Relaxed structures: BeCd4Se2Te3

Films of BeCd4Se2Te3 with (010) faces were cut to different thicknesses. Each has the bulk's composition, and bare surfaces. Indices refer to the conventional cell of the ordered crystal (Cm). The in-plane lattice was held at the bulk's, and all atoms relaxed.

The (010) surface of BeCd4Se2Te3 (Cm), 6.5 Å film, relaxed in PBEsol (VASP):
30
Lattice="21.6791 -0.0011 0 -0.0155 6.1739 0 0 0 17.3225" pbc="T T F"
Te 4.511 1.572 6.149
Te 12.666 1.605 6.203
Se 17.322 1.672 6.332
Se 8.95 1.681 6.425
Te 21.57 1.251 6.496
Cd 2.155 2.763 6.931
Cd 15.054 2.799 6.872
Be 10.726 2.702 7.032
Cd 6.752 2.947 6.96
Cd 19.461 2.959 6.997
Be 21.53 0.092 8.661
Cd 12.859 0.245 8.661
Cd 4.375 0.3 8.661
Cd 8.778 0.256 8.661
Cd 17.489 0.437 8.661
Te 10.791 4.451 8.661
Te 1.956 4.935 8.661
Se 6.56 4.92 8.661
Te 15.213 4.914 8.661
Se 19.645 4.989 8.661
Be 10.726 2.702 10.291
Cd 19.461 2.959 10.325
Cd 2.155 2.763 10.391
Cd 6.752 2.947 10.363
Cd 15.054 2.799 10.451
Te 21.57 1.251 10.826
Se 8.95 1.681 10.897
Se 17.322 1.672 10.991
Te 12.666 1.605 11.12
Te 4.511 1.572 11.173

The (010) surface of BeCd4Se2Te3 (Cm), 8.6 Å film, relaxed in r2SCAN (VASP):
40
Lattice="21.8883 -0.0063 0 -0.0171 6.2321 0 0 0 19.4838" pbc="T T F"
Te 4.606 1.632 5.969
Te 12.754 1.692 6.244
Se 17.469 1.7 6.235
Te 21.763 1.205 6.347
Se 9.039 1.756 6.527
Cd 2.182 2.658 6.863
Cd 15.208 2.764 6.977
Cd 19.658 2.888 6.998
Cd 6.778 2.937 7.112
Be 10.815 2.736 7.202
Cd 4.396 0.129 8.335
Cd 17.694 0.274 8.424
Be 21.728 6.191 8.446
Cd 12.995 0.119 8.56
Cd 8.848 0.187 8.639
Te 1.955 4.864 8.55
Se 19.869 4.929 8.628
Se 6.61 4.922 8.792
Te 15.386 4.878 8.778
Te 10.874 4.443 8.901
Te 21.827 1.324 10.583
Te 4.45 1.765 10.706
Se 17.563 1.803 10.691
Cd 19.783 3.299 10.845
Te 12.908 1.745 10.934
Se 8.933 1.816 10.855
Cd 2.042 3.239 10.924
Be 10.792 3.078 11.037
Cd 15.332 3.242 11.149
Cd 6.741 3.393 11.059
Be 21.751 5.849 12.281
Cd 17.713 6.05 12.372
Cd 4.255 5.883 12.507
Cd 8.705 6.008 12.486
Cd 13.118 5.771 12.621
Se 19.974 4.869 12.957
Te 10.81 4.324 13.137
Te 1.801 4.811 13.24
Se 6.516 4.819 13.249
Te 15.541 4.745 13.514

The (010) surface of BeCd4Se2Te3 (Cm), 8.6 Å film, relaxed in PBEsol (VASP):
40
Lattice="21.6791 -0.0011 0 -0.0155 6.1739 0 0 0 19.4838" pbc="T T F"
Te 4.561 1.616 5.994
Se 17.306 1.677 6.246
Te 12.635 1.663 6.261
Te 21.555 1.197 6.37
Se 8.955 1.725 6.527
Cd 2.164 2.635 6.903
Cd 15.065 2.733 7.008
Cd 19.466 2.862 7.043
Cd 6.718 2.901 7.142
Be 10.719 2.705 7.236
Cd 4.348 0.141 8.348
Cd 17.521 0.284 8.439
Be 21.527 6.151 8.463
Cd 12.872 0.127 8.575
Cd 8.761 0.196 8.645
Te 1.935 4.83 8.568
Se 19.678 4.896 8.648
Te 15.239 4.836 8.789
Se 6.543 4.882 8.8
Te 10.771 4.41 8.916
Te 21.618 1.323 10.568
Te 4.408 1.75 10.695
Se 17.39 1.794 10.683
Se 8.846 1.81 10.835
Cd 19.593 3.282 10.838
Te 12.782 1.742 10.915
Cd 2.024 3.214 10.909
Be 10.695 3.065 11.02
Cd 6.674 3.371 11.044
Cd 15.18 3.227 11.136
Be 21.55 5.791 12.248
Cd 17.55 5.988 12.341
Cd 8.618 5.95 12.441
Cd 4.218 5.82 12.476
Cd 12.995 5.721 12.58
Se 19.787 4.812 12.957
Te 10.707 4.284 13.113
Te 1.788 4.751 13.223
Se 6.458 4.764 13.238
Te 15.393 4.702 13.49
